Relaxed structures: MgZnSSe

Biaxial strain was applied to MgZnSSe in the (0001) plane. Positive strain is tensile. Indices refer to the conventional cell of the ordered crystal (P3m1). The atoms and the rest of the lattice relaxed, so that the only stress is the imposed one.

MgZnSSe (P3m1), relaxed in PBE (SIESTA):
{"group": "P3m1", "cell": {"a": 4.095, "c": 6.623}, "sites": [["Mg", "1a", 0, 0, 0.5157], ["S", "1b", "1/3", "2/3", 0.6277], ["Se", "1a", 0, 0, 0.1177], ["Zn", "1b", "1/3", "2/3", 0.9872]]}

MgZnSSe (P3m1), -1.2% biaxial strain in the (0001) plane, relaxed in PBEsol (VASP):
{"group": "P3m1", "cell": {"a": 3.954, "c": 6.564}, "sites": [["Mg", "1a", 0, 0, 0.5111], ["S", "1b", "1/3", "2/3", 0.6332], ["Se", "1a", 0, 0, 0.1174], ["Zn", "1b", "1/3", "2/3", 0.9866]]}

MgZnSSe (P3m1), -1.2% biaxial strain in the (0001) plane, relaxed in PBE (SIESTA):
{"group": "P3m1", "cell": {"a": 4.047, "c": 6.688}, "sites": [["Mg", "1a", 0, 0, 0.513], ["S", "1b", "1/3", "2/3", 0.6301], ["Se", "1a", 0, 0, 0.1196], ["Zn", "1b", "1/3", "2/3", 0.9856]]}

MgZnSSe (P3m1), +1.2% biaxial strain in the (0001) plane, relaxed in PBEsol (VASP):
{"group": "P3m1", "cell": {"a": 4.05, "c": 6.433}, "sites": [["Mg", "1a", 0, 0, 0.517], ["S", "1b", "1/3", "2/3", 0.6278], ["Se", "1a", 0, 0, 0.1136], ["Zn", "1b", "1/3", "2/3", 0.9899]]}

MgZnSSe (P3m1), +1.2% biaxial strain in the (0001) plane, relaxed in PBE (SIESTA):
{"group": "P3m1", "cell": {"a": 4.145, "c": 6.56}, "sites": [["Mg", "1a", 0, 0, 0.5182], ["S", "1b", "1/3", "2/3", 0.6254], ["Se", "1a", 0, 0, 0.1158], ["Zn", "1b", "1/3", "2/3", 0.9889]]}

MgZnSSe (P3m1), +2.4% biaxial strain in the (0001) plane, relaxed in PBEsol (VASP):
{"group": "P3m1", "cell": {"a": 4.098, "c": 6.366}, "sites": [["Mg", "1a", 0, 0, 0.5202], ["S", "1b", "1/3", "2/3", 0.625], ["Se", "1a", 0, 0, 0.1117], ["Zn", "1b", "1/3", "2/3", 0.9914]]}

MgZnSSe (P3m1), +2.4% biaxial strain in the (0001) plane, relaxed in PBE (SIESTA):
{"group": "P3m1", "cell": {"a": 4.194, "c": 6.496}, "sites": [["Mg", "1a", 0, 0, 0.521], ["S", "1b", "1/3", "2/3", 0.6229], ["Se", "1a", 0, 0, 0.1141], ["Zn", "1b", "1/3", "2/3", 0.9903]]}

MgZnSSe (P3m1), +2.4% biaxial strain in the (0001) plane, other dimensions held, relaxed in PBEsol (VASP):
{"group": "P3m1", "cell": {"a": 4.098, "c": 6.499}, "sites": [["Mg", "1a", 0, 0, 0.5173], ["S", "1b", "1/3", "2/3", 0.6283], ["Se", "1a", 0, 0, 0.113], ["Zn", "1b", "1/3", "2/3", 0.9896]]}

MgZnSSe (P3m1), +2.4% biaxial strain in the (0001) plane, other dimensions held, relaxed in PBE (SIESTA):
{"group": "P3m1", "cell": {"a": 4.194, "c": 6.622}, "sites": [["Mg", "1a", 0, 0, 0.5181], ["S", "1b", "1/3", "2/3", 0.6259], ["Se", "1a", 0, 0, 0.1155], ["Zn", "1b", "1/3", "2/3", 0.9888]]}
